Relaxed structures: Pt2CuAl

In Pt2CuAl, every Pt atom was replaced by Ni, Ru or Au. Each began in the structure of Pt2CuAl, and the atoms and the lattice relaxed within its symmetry.

Pt2CuAl (P4/mmm), relaxed in r2SCAN-L (VASP):
{"group": "P4/mmm", "cell": {"a": 3.997, "c": 3.506}, "sites": [["Al", "1c", 0.5, 0.5, 0], ["Cu", "1a", 0, 0, 0], ["Pt", "2e", 0, 0.5, 0.5]]}

Pt2CuAl (P4/mmm), relaxed in LAK (VASP):
{"group": "P4/mmm", "cell": {"a": 4.023, "c": 3.506}, "sites": [["Al", "1c", 0.5, 0.5, 0], ["Cu", "1a", 0, 0, 0], ["Pt", "2e", 0, 0.5, 0.5]]}

Ni2CuAl (P4/mmm), relaxed in LDA (GPAW):
{"group": "P4/mmm", "cell": {"a": 3.606, "c": 3.326}, "sites": [["Al", "1c", 0.5, 0.5, 0], ["Cu", "1a", 0, 0, 0], ["Ni", "2e", 0, 0.5, 0.5]]}

Ni2CuAl (P4/mmm), relaxed in r2SCAN-L (VASP):
{"group": "P4/mmm", "cell": {"a": 3.683, "c": 3.355}, "sites": [["Al", "1c", 0.5, 0.5, 0], ["Cu", "1a", 0, 0, 0], ["Ni", "2e", 0, 0.5, 0.5]]}

Ni2CuAl (P4/mmm), relaxed in LAK (VASP):
{"group": "P4/mmm", "cell": {"a": 3.748, "c": 3.332}, "sites": [["Al", "1c", 0.5, 0.5, 0], ["Cu", "1a", 0, 0, 0], ["Ni", "2e", 0, 0.5, 0.5]]}

Ru2CuAl (P4/mmm), relaxed in r2SCAN-L (VASP):
{"group": "P4/mmm", "cell": {"a": 4.177, "c": 3.002}, "sites": [["Al", "1c", 0.5, 0.5, 0], ["Cu", "1a", 0, 0, 0], ["Ru", "2e", 0, 0.5, 0.5]]}

Ru2CuAl (P4/mmm), relaxed in LAK (VASP):
{"group": "P4/mmm", "cell": {"a": 4.209, "c": 3.012}, "sites": [["Al", "1c", 0.5, 0.5, 0], ["Cu", "1a", 0, 0, 0], ["Ru", "2e", 0, 0.5, 0.5]]}

Au2CuAl (P4/mmm), unstable to distortion according to a learned potential, relaxed in PBEsol (VASP):
{"group": "P4/mmm", "cell": {"a": 4.288, "c": 3.251}, "sites": [["Al", "1c", 0.5, 0.5, 0], ["Au", "2e", 0, 0.5, 0.5], ["Cu", "1a", 0, 0, 0]]}

Au2CuAl (P4/mmm), unstable to distortion according to a learned potential, relaxed in LDA (GPAW):
{"group": "P4/mmm", "cell": {"a": 4.261, "c": 3.239}, "sites": [["Al", "1c", 0.5, 0.5, 0], ["Au", "2e", 0, 0.5, 0.5], ["Cu", "1a", 0, 0, 0]]}

Au2CuAl (P4/mmm), unstable to distortion according to a learned potential, relaxed in r2SCAN-L (VASP):
{"group": "P4/mmm", "cell": {"a": 4.365, "c": 3.256}, "sites": [["Al", "1c", 0.5, 0.5, 0], ["Au", "2e", 0, 0.5, 0.5], ["Cu", "1a", 0, 0, 0]]}

Au2CuAl (P4/mmm), unstable to distortion according to a learned potential, relaxed in LAK (VASP):
{"group": "P4/mmm", "cell": {"a": 4.503, "c": 3.156}, "sites": [["Al", "1c", 0.5, 0.5, 0], ["Au", "2e", 0, 0.5, 0.5], ["Cu", "1a", 0, 0, 0]]}

Ru2CuAl (P4/mmm), held on the lattice of Pt2CuAl, relaxed in r2SCAN (VASP):
{"group": "P4/mmm", "cell": {"a": 3.972, "c": 3.489}, "sites": [["Al", "1c", 0.5, 0.5, 0], ["Cu", "1a", 0, 0, 0], ["Ru", "2e", 0, 0.5, 0.5]]}

Ru2CuAl (P4/mmm), held on the lattice of Pt2CuAl, relaxed in PBEsol (VASP):
{"group": "P4/mmm", "cell": {"a": 3.945, "c": 3.499}, "sites": [["Al", "1c", 0.5, 0.5, 0], ["Cu", "1a", 0, 0, 0], ["Ru", "2e", 0, 0.5, 0.5]]}

Ru2CuAl (P4/mmm), held on the lattice of Pt2CuAl, relaxed in LDA (GPAW):
{"group": "P4/mmm", "cell": {"a": 3.91, "c": 3.484}, "sites": [["Al", "1c", 0.5, 0.5, 0], ["Cu", "1a", 0, 0, 0], ["Ru", "2e", 0, 0.5, 0.5]]}

Ru2CuAl (P4/mmm), held on the lattice of Pt2CuAl, relaxed in r2SCAN-L (VASP):
{"group": "P4/mmm", "cell": {"a": 3.997, "c": 3.506}, "sites": [["Al", "1c", 0.5, 0.5, 0], ["Cu", "1a", 0, 0, 0], ["Ru", "2e", 0, 0.5, 0.5]]}

Ru2CuAl (P4/mmm), held on the lattice of Pt2CuAl, relaxed in LAK (VASP):
{"group": "P4/mmm", "cell": {"a": 4.023, "c": 3.506}, "sites": [["Al", "1c", 0.5, 0.5, 0], ["Cu", "1a", 0, 0, 0], ["Ru", "2e", 0, 0.5, 0.5]]}
